Crystal record: Mn2FePt9 (P4/mmm)

This crystal was derived from Mn2FeNi9 (P4/mmm; itself made from MnNi3 by substitution) by replacing Ni by Pt.

Structure relaxed by PBE in the program Quantum ESPRESSO. Also run on that structure: r2SCAN+rVV10 (VASP). Relaxed separately: the machine-learned potential SevenNet-0.

Computing times, on virtual CPUs of a shared server
Method | k-points | One run
PBE (Quantum ESPRESSO) | 9×9×3 | 2.7 min on 16 CPUs
r2SCAN+rVV10 (VASP) | 9×9×3 | not given
SevenNet-0 | n/a | under 1 s on 1 CPU
One run is the wall time to compute the 12-atom cell from scratch, at fixed geometry with those k-points, plus any analysis of its bands, orbitals and charges, which differs between methods.

The formation energy's elemental references include antiferromagnetic fcc Mn. The spins were started parallel, and another order may lie lower.

The crystal is tetragonal (P4/mmm). Its primitive cell in JSON:
{"lattice_angstrom": [[3.9183, 0.0, 0.0], [0.0, 3.9183, 0.0], [0.0, 0.0, 11.7521]], "species": ["Mn", "Mn", "Fe", "Pt", "Pt", "Pt", "Pt", "Pt", "Pt", "Pt", "Pt", "Pt"], "fractional": [[0.0, 0.0, 0.8339], [0.0, 0.0, 0.1661], [0.0, 0.0, 0.5], [0.0, 0.5, 0.6644], [0.5, 0.0, 0.6644], [0.5, 0.5, 0.8323], [0.0, 0.5, 0.3356], [0.5, 0.0, 0.3356], [0.5, 0.5, 0.5], [0.0, 0.5, 0.0], [0.5, 0.0, 0.0], [0.5, 0.5, 0.1677]]}

At 0 K, SevenNet-0 finds no imaginary vibration in a supercell of 48 atoms.

Property | Method and value
Formation energy (eV/atom) | PBE gives −0.322, SevenNet-0 gives −0.262
Spin moment per atom (μB) | PBE gives 1.10, r2SCAN+rVV10 gives 1.16
Volume per atom (Å³) | PBE gives 15.04, SevenNet-0 gives 15.05
Bulk modulus (GPa) | SevenNet-0 gives 225

It has no band gap in PBE, and the states at the Fermi level are mainly Pt d.